Relaxed structures: WSeTe

Sheets with different numbers of (100) layers were taken from layered WSeTe, stacked as in the bulk. Indices refer to the conventional cell of the ordered crystal (C2/m). Each sheet stands free in vacuum, and its atoms and in-plane lattice relaxed.

WSeTe (C2/m), relaxed in r2SCAN+D3(BJ):
{"group": "C2/m", "cell": {"a": 14.974, "b": 3.356, "c": 6.235, "beta": 114.56}, "sites": [["Se", "4i", 0.1131, 0.5, 0.9431], ["Te", "4i", 0.138, 0, 0.4577], ["W", "4i", 0.2425, 0, 0.1694]]}

WSeTe (C2/m), relaxed in rVV10:
{"group": "C2/m", "cell": {"a": 15.056, "b": 3.41, "c": 6.339, "beta": 114.9}, "sites": [["Se", "4i", 0.1107, 0.5, 0.9401], ["Te", "4i", 0.1361, 0, 0.4558], ["W", "4i", 0.2424, 0, 0.1688]]}

WSeTe (C2/m), relaxed in r2SCAN+rVV10:
{"group": "C2/m", "cell": {"a": 15.071, "b": 3.357, "c": 6.238, "beta": 114.35}, "sites": [["Se", "4i", 0.114, 0.5, 0.9443], ["Te", "4i", 0.1388, 0, 0.4586], ["W", "4i", 0.2426, 0, 0.1693]]}

A sheet of WSeTe (C2/m), 1 layer, relaxed in r2SCAN+D3(BJ):
6
Lattice="6.2214 0 0 0 3.3576 0 0 0 16.8048" pbc="T T F"
Se 1.06 1.679 6.534
Te 4.236 0 6.87
W 0.46 0 8.3
W 2.656 1.679 8.505
Te 5.101 1.679 9.935
Se 2.055 0 10.271

A sheet of WSeTe (C2/m), 1 layer, relaxed in rVV10:
6
Lattice="6.3242 0 0 0 3.3869 0 0 0 16.8048" pbc="T T F"
Se 1.082 1.693 6.493
Te 4.312 0 6.833
W 0.47 0 8.3
W 2.697 1.693 8.505
Te 5.179 1.693 9.972
Se 2.085 0 10.312

A sheet of WSeTe (C2/m), 2 layers, relaxed in r2SCAN+D3(BJ):
12
Lattice="6.2285 0 0 0 3.355 0 0 0 23.6346" pbc="T T F"
Se 1.058 1.677 6.535
Te 4.237 0 6.869
W 0.454 0 8.301
W 2.654 1.677 8.505
Te 5.1 1.677 9.93
Se 2.051 0 10.269
Se 4.187 0 13.365
Te 1.137 1.677 13.705
W 3.584 1.677 15.129
W 5.783 0 15.334
Te 2.001 0 16.766
Se 5.18 1.677 17.1

A sheet of WSeTe (C2/m), 2 layers, relaxed in rVV10:
12
Lattice="6.334 0 0 0 3.3922 0 0 0 23.6346" pbc="T T F"
Se 1.099 1.696 6.471
Te 4.331 0 6.809
W 0.484 0 8.276
W 2.716 1.696 8.483
Te 5.202 1.696 9.941
Se 2.1 0 10.287
Se 4.243 0 13.348
Te 1.141 1.696 13.694
W 3.627 1.696 15.152
W 5.859 0 15.358
Te 2.012 0 16.825
Se 5.245 1.696 17.163

A sheet of WSeTe (C2/m), 4 layers, relaxed in r2SCAN+D3(BJ):
24
Lattice="6.23 0 0 0 3.3552 0 0 0 37.2942" pbc="T T F"
Se 1.109 1.678 6.527
Te 4.289 0 6.861
W 0.505 0 8.293
W 2.705 1.678 8.497
Te 5.152 1.678 9.921
Se 2.102 0 10.261
Se 4.205 0 13.365
Te 1.152 1.678 13.703
W 3.598 1.678 15.127
W 5.801 0 15.333
Te 2.017 0 16.757
Se 5.194 1.678 17.096
Se 1.054 1.678 20.199
Te 4.231 0 20.537
W 0.448 0 21.961
W 2.65 1.678 22.167
Te 5.096 1.678 23.591
Se 2.043 0 23.93
Se 4.146 0 27.033
Te 1.096 1.678 27.373
W 3.543 1.678 28.797
W 5.743 0 29.001
Te 1.96 0 30.433
Se 5.14 1.678 30.767

A sheet of WSeTe (C2/m), 4 layers, relaxed in rVV10:
24
Lattice="6.339 0 0 0 3.3974 0 0 0 37.2942" pbc="T T F"
Se 1.198 1.699 6.454
Te 4.432 0 6.793
W 0.583 0 8.257
W 2.817 1.699 8.465
Te 5.306 1.699 9.92
Se 2.201 0 10.267
Se 4.308 0 13.314
Te 1.2 1.699 13.659
W 3.689 1.699 15.115
W 5.925 0 15.325
Te 2.075 0 16.781
Se 5.305 1.699 17.125
Se 1.052 1.699 20.169
Te 4.283 0 20.513
W 0.432 0 21.97
W 2.669 1.699 22.179
Te 5.158 1.699 23.635
Se 2.049 0 23.98
Se 4.157 0 27.028
Te 1.052 1.699 27.375
W 3.541 1.699 28.83
W 5.774 0 29.037
Te 1.925 0 30.501
Se 5.16 1.699 30.84

A sheet of WSeTe (C2/m), 4 layers, relaxed in r2SCAN+rVV10:
24
Lattice="6.2345 0 0 0 3.3565 0 0 0 37.2942" pbc="T T F"
Se 1.106 1.678 6.499
Te 4.288 0 6.836
W 0.503 0 8.265
W 2.703 1.678 8.47
Te 5.152 1.678 9.894
Se 2.099 0 10.236
Se 4.206 0 13.358
Te 1.151 1.678 13.697
W 3.6 1.678 15.122
W 5.802 0 15.328
Te 2.016 0 16.753
Se 5.195 1.678 17.093
Se 1.058 1.678 20.201
Te 4.237 0 20.541
W 0.451 0 21.966
W 2.653 1.678 22.172
Te 5.102 1.678 23.597
Se 2.047 0 23.937
Se 4.154 0 27.058
Te 1.101 1.678 27.4
W 3.55 1.678 28.824
W 5.75 0 29.029
Te 1.965 0 30.458
Se 5.147 1.678 30.795
